Relaxed structures: Y2Si2O7

A uniaxial stress strained Y2Si2O7 along [010]. Positive strain is tensile. The atoms and the rest of the lattice relaxed, so that the only stress is the imposed one.

Y2Si2O7 (C2/m), +0.5% uniaxial strain along [010], relaxed in PBE:
{"group": "C2/m", "cell": {"a": 6.911, "b": 9.11, "c": 4.771, "beta": 102.11}, "sites": [["O", "2c", 0, 0, 0.5], ["O", "4i", 0.119, 0.5, 0.2868], ["O", "8j", 0.234, 0.1487, 0.2195], ["Si", "4i", 0.2173, 0, 0.41], ["Y", "4g", 0, 0.3081, 0]]}

Y2Si2O7 (C2/m), +1% uniaxial strain along [010], relaxed in PBE:
{"group": "C2/m", "cell": {"a": 6.906, "b": 9.155, "c": 4.761, "beta": 102.24}, "sites": [["O", "2c", 0, 0, 0.5], ["O", "4i", 0.1187, 0.5, 0.2871], ["O", "8j", 0.2334, 0.1483, 0.2186], ["Si", "4i", 0.2169, 0, 0.4089], ["Y", "4g", 0, 0.3086, 0]]}

Y2Si2O7 (C2/m), +1.5% uniaxial strain along [010], relaxed in PBE:
{"group": "C2/m", "cell": {"a": 6.901, "b": 9.201, "c": 4.751, "beta": 102.36}, "sites": [["O", "2c", 0, 0, 0.5], ["O", "4i", 0.1184, 0.5, 0.2874], ["O", "8j", 0.2328, 0.1479, 0.2177], ["Si", "4i", 0.2165, 0, 0.4078], ["Y", "4g", 0, 0.3092, 0]]}

Y2Si2O7 (C2/m), +1.5% uniaxial strain along [010], other dimensions held, relaxed in PBE:
{"group": "C2/m", "cell": {"a": 6.917, "b": 9.201, "c": 4.78, "beta": 101.98}, "sites": [["O", "2c", 0, 0, 0.5], ["O", "4i", 0.1194, 0.5, 0.2881], ["O", "8j", 0.2329, 0.1479, 0.2183], ["Si", "4i", 0.2168, 0, 0.4087], ["Y", "4g", 0, 0.3091, 0]]}
